Relaxed structures: V2H

Biaxial strain was applied to V2H in the (001) plane. Positive strain is tensile. The atoms and the rest of the lattice relaxed, so that the only stress is the imposed one.

V2H (C2/m), -3% biaxial strain in the (001) plane, relaxed in PBE (GPAW):
{"group": "C2/m", "cell": {"a": 4.309, "b": 2.867, "c": 4.604, "beta": 96.91}, "sites": [["H", "2a", 0, 0, 0], ["V", "4i", 0.2264, 0.5, 0.2661]]}

V2H (C2/m), -1.5% biaxial strain in the (001) plane, relaxed in PBE (GPAW):
{"group": "C2/m", "cell": {"a": 4.376, "b": 2.912, "c": 4.534, "beta": 97.06}, "sites": [["H", "2a", 0, 0, 0], ["V", "4i", 0.2278, 0.5, 0.2668]]}

V2H (C2/m), +1.5% biaxial strain in the (001) plane, relaxed in PBE (GPAW):
{"group": "C2/m", "cell": {"a": 4.509, "b": 3.0, "c": 4.402, "beta": 97.37}, "sites": [["H", "2a", 0, 0, 0], ["V", "4i", 0.2308, 0.5, 0.2683]]}

V2H (C2/m), +3% biaxial strain in the (001) plane, relaxed in PBE (GPAW):
{"group": "C2/m", "cell": {"a": 4.576, "b": 3.045, "c": 4.347, "beta": 97.43}, "sites": [["H", "2a", 0, 0, 0], ["V", "4i", 0.232, 0.5, 0.2686]]}

V2H (C2/m), +3% biaxial strain in the (001) plane, other dimensions held, relaxed in PBE (GPAW):
{"group": "C2/m", "cell": {"a": 4.576, "b": 3.045, "c": 4.467, "beta": 97.45}, "sites": [["H", "2a", 0, 0, 0], ["V", "4i", 0.2315, 0.5, 0.2689]]}
